Relaxed structures: Sc2PSe

Biaxial strain was applied to Sc2PSe in the (001) plane. Positive strain is tensile. Indices refer to the conventional cell of the ordered crystal (Pmmn). The atoms and the rest of the lattice relaxed, so that the only stress is the imposed one.

Sc2PSe (Pmmn), relaxed in optPBE-vdW (VASP):
{"group": "Pmmn", "origin": 2, "cell": {"a": 3.817, "b": 5.391, "c": 7.748}, "sites": [["P", "2b", 0.25, 0.75, 0.8777], ["Sc", "2a", 0.25, 0.25, 0.3471], ["Sc", "2a", 0.25, 0.25, 0.8902], ["Se", "2b", 0.25, 0.75, 0.3808]]}

Sc2PSe (Pmmn), relaxed in HSE12 (our DFT code):
{"group": "Pmmn", "origin": 2, "cell": {"a": 3.784, "b": 5.33, "c": 7.683}, "sites": [["P", "2b", 0.25, 0.75, 0.8773], ["Sc", "2a", 0.25, 0.25, 0.3466], ["Sc", "2a", 0.25, 0.25, 0.8905], ["Se", "2b", 0.25, 0.75, 0.3814]]}

Sc2PSe (Pmmn), -0.75% biaxial strain in the (001) plane, relaxed in r2SCAN (our DFT code):
{"group": "Pmmn", "origin": 2, "cell": {"a": 3.769, "b": 5.325, "c": 7.74}, "sites": [["P", "2b", 0.25, 0.75, 0.8772], ["Sc", "2a", 0.25, 0.25, 0.3481], ["Sc", "2a", 0.25, 0.25, 0.8901], ["Se", "2b", 0.25, 0.75, 0.3807]]}

Sc2PSe (Pmmn), -0.75% biaxial strain in the (001) plane, relaxed in PBEsol (our DFT code):
{"group": "Pmmn", "origin": 2, "cell": {"a": 3.724, "b": 5.262, "c": 7.644}, "sites": [["P", "2b", 0.25, 0.75, 0.8778], ["Sc", "2a", 0.25, 0.25, 0.3492], ["Sc", "2a", 0.25, 0.25, 0.8883], ["Se", "2b", 0.25, 0.75, 0.3809]]}

Sc2PSe (Pmmn), -0.75% biaxial strain in the (001) plane, relaxed in optPBE-vdW (VASP):
{"group": "Pmmn", "origin": 2, "cell": {"a": 3.788, "b": 5.35, "c": 7.786}, "sites": [["P", "2b", 0.25, 0.75, 0.8778], ["Sc", "2a", 0.25, 0.25, 0.3468], ["Sc", "2a", 0.25, 0.25, 0.8901], ["Se", "2b", 0.25, 0.75, 0.381]]}

Sc2PSe (Pmmn), -0.75% biaxial strain in the (001) plane, relaxed in HSE06 (our DFT code):
{"group": "Pmmn", "origin": 2, "cell": {"a": 3.758, "b": 5.296, "c": 7.724}, "sites": [["P", "2b", 0.25, 0.75, 0.8775], ["Sc", "2a", 0.25, 0.25, 0.3466], ["Sc", "2a", 0.25, 0.25, 0.8902], ["Se", "2b", 0.25, 0.75, 0.3815]]}

Sc2PSe (Pmmn), -0.75% biaxial strain in the (001) plane, relaxed in HSE12 (our DFT code):
{"group": "Pmmn", "origin": 2, "cell": {"a": 3.756, "b": 5.29, "c": 7.719}, "sites": [["P", "2b", 0.25, 0.75, 0.8774], ["Sc", "2a", 0.25, 0.25, 0.3463], ["Sc", "2a", 0.25, 0.25, 0.8904], ["Se", "2b", 0.25, 0.75, 0.3816]]}

Sc2PSe (Pmmn), +0.75% biaxial strain in the (001) plane, relaxed in r2SCAN (our DFT code):
{"group": "Pmmn", "origin": 2, "cell": {"a": 3.826, "b": 5.406, "c": 7.668}, "sites": [["P", "2b", 0.25, 0.75, 0.877], ["Sc", "2a", 0.25, 0.25, 0.3487], ["Sc", "2a", 0.25, 0.25, 0.8902], ["Se", "2b", 0.25, 0.75, 0.3803]]}

Sc2PSe (Pmmn), +0.75% biaxial strain in the (001) plane, relaxed in PBEsol (our DFT code):
{"group": "Pmmn", "origin": 2, "cell": {"a": 3.78, "b": 5.342, "c": 7.569}, "sites": [["P", "2b", 0.25, 0.75, 0.8775], ["Sc", "2a", 0.25, 0.25, 0.35], ["Sc", "2a", 0.25, 0.25, 0.8884], ["Se", "2b", 0.25, 0.75, 0.3805]]}

Sc2PSe (Pmmn), +0.75% biaxial strain in the (001) plane, relaxed in optPBE-vdW (VASP):
{"group": "Pmmn", "origin": 2, "cell": {"a": 3.846, "b": 5.431, "c": 7.711}, "sites": [["P", "2b", 0.25, 0.75, 0.8776], ["Sc", "2a", 0.25, 0.25, 0.3475], ["Sc", "2a", 0.25, 0.25, 0.8902], ["Se", "2b", 0.25, 0.75, 0.3806]]}

Sc2PSe (Pmmn), +0.75% biaxial strain in the (001) plane, relaxed in HSE06 (our DFT code):
{"group": "Pmmn", "origin": 2, "cell": {"a": 3.815, "b": 5.376, "c": 7.651}, "sites": [["P", "2b", 0.25, 0.75, 0.8772], ["Sc", "2a", 0.25, 0.25, 0.3474], ["Sc", "2a", 0.25, 0.25, 0.8903], ["Se", "2b", 0.25, 0.75, 0.381]]}

Sc2PSe (Pmmn), +0.75% biaxial strain in the (001) plane, relaxed in HSE12 (our DFT code):
{"group": "Pmmn", "origin": 2, "cell": {"a": 3.813, "b": 5.37, "c": 7.648}, "sites": [["P", "2b", 0.25, 0.75, 0.8772], ["Sc", "2a", 0.25, 0.25, 0.3469], ["Sc", "2a", 0.25, 0.25, 0.8906], ["Se", "2b", 0.25, 0.75, 0.3811]]}

Sc2PSe (Pmmn), +1.5% biaxial strain in the (001) plane, relaxed in r2SCAN (our DFT code):
{"group": "Pmmn", "origin": 2, "cell": {"a": 3.854, "b": 5.446, "c": 7.633}, "sites": [["P", "2b", 0.25, 0.75, 0.8769], ["Sc", "2a", 0.25, 0.25, 0.3491], ["Sc", "2a", 0.25, 0.25, 0.8902], ["Se", "2b", 0.25, 0.75, 0.3802]]}

Sc2PSe (Pmmn), +1.5% biaxial strain in the (001) plane, relaxed in PBEsol (our DFT code):
{"group": "Pmmn", "origin": 2, "cell": {"a": 3.808, "b": 5.381, "c": 7.532}, "sites": [["P", "2b", 0.25, 0.75, 0.8774], ["Sc", "2a", 0.25, 0.25, 0.3504], ["Sc", "2a", 0.25, 0.25, 0.8884], ["Se", "2b", 0.25, 0.75, 0.3803]]}

Sc2PSe (Pmmn), +1.5% biaxial strain in the (001) plane, relaxed in optPBE-vdW (VASP):
{"group": "Pmmn", "origin": 2, "cell": {"a": 3.874, "b": 5.472, "c": 7.674}, "sites": [["P", "2b", 0.25, 0.75, 0.8775], ["Sc", "2a", 0.25, 0.25, 0.3478], ["Sc", "2a", 0.25, 0.25, 0.8902], ["Se", "2b", 0.25, 0.75, 0.3804]]}

Sc2PSe (Pmmn), +1.5% biaxial strain in the (001) plane, relaxed in HSE06 (our DFT code):
{"group": "Pmmn", "origin": 2, "cell": {"a": 3.844, "b": 5.416, "c": 7.616}, "sites": [["P", "2b", 0.25, 0.75, 0.8771], ["Sc", "2a", 0.25, 0.25, 0.3478], ["Sc", "2a", 0.25, 0.25, 0.8904], ["Se", "2b", 0.25, 0.75, 0.3807]]}

Sc2PSe (Pmmn), +1.5% biaxial strain in the (001) plane, relaxed in HSE12 (our DFT code):
{"group": "Pmmn", "origin": 2, "cell": {"a": 3.841, "b": 5.41, "c": 7.614}, "sites": [["P", "2b", 0.25, 0.75, 0.8771], ["Sc", "2a", 0.25, 0.25, 0.3473], ["Sc", "2a", 0.25, 0.25, 0.8906], ["Se", "2b", 0.25, 0.75, 0.3809]]}

Sc2PSe (Pmmn), +1.5% biaxial strain in the (001) plane, other dimensions held, relaxed in r2SCAN (our DFT code):
{"group": "Pmmn", "origin": 2, "cell": {"a": 3.854, "b": 5.446, "c": 7.704}, "sites": [["P", "2b", 0.25, 0.75, 0.8769], ["Sc", "2a", 0.25, 0.25, 0.348], ["Sc", "2a", 0.25, 0.25, 0.8908], ["Se", "2b", 0.25, 0.75, 0.3802]]}

Sc2PSe (Pmmn), +1.5% biaxial strain in the (001) plane, other dimensions held, relaxed in PBEsol (our DFT code):
{"group": "Pmmn", "origin": 2, "cell": {"a": 3.808, "b": 5.381, "c": 7.606}, "sites": [["P", "2b", 0.25, 0.75, 0.8775], ["Sc", "2a", 0.25, 0.25, 0.3493], ["Sc", "2a", 0.25, 0.25, 0.889], ["Se", "2b", 0.25, 0.75, 0.3804]]}

Sc2PSe (Pmmn), +1.5% biaxial strain in the (001) plane, other dimensions held, relaxed in optPBE-vdW (VASP):
{"group": "Pmmn", "origin": 2, "cell": {"a": 3.874, "b": 5.472, "c": 7.748}, "sites": [["P", "2b", 0.25, 0.75, 0.8775], ["Sc", "2a", 0.25, 0.25, 0.3468], ["Sc", "2a", 0.25, 0.25, 0.8909], ["Se", "2b", 0.25, 0.75, 0.3804]]}

Sc2PSe (Pmmn), +1.5% biaxial strain in the (001) plane, other dimensions held, relaxed in HSE06 (our DFT code):
{"group": "Pmmn", "origin": 2, "cell": {"a": 3.844, "b": 5.416, "c": 7.687}, "sites": [["P", "2b", 0.25, 0.75, 0.8772], ["Sc", "2a", 0.25, 0.25, 0.3466], ["Sc", "2a", 0.25, 0.25, 0.891], ["Se", "2b", 0.25, 0.75, 0.3808]]}

Sc2PSe (Pmmn), +1.5% biaxial strain in the (001) plane, other dimensions held, relaxed in HSE12 (our DFT code):
{"group": "Pmmn", "origin": 2, "cell": {"a": 3.841, "b": 5.41, "c": 7.683}, "sites": [["P", "2b", 0.25, 0.75, 0.8772], ["Sc", "2a", 0.25, 0.25, 0.3462], ["Sc", "2a", 0.25, 0.25, 0.8913], ["Se", "2b", 0.25, 0.75, 0.381]]}
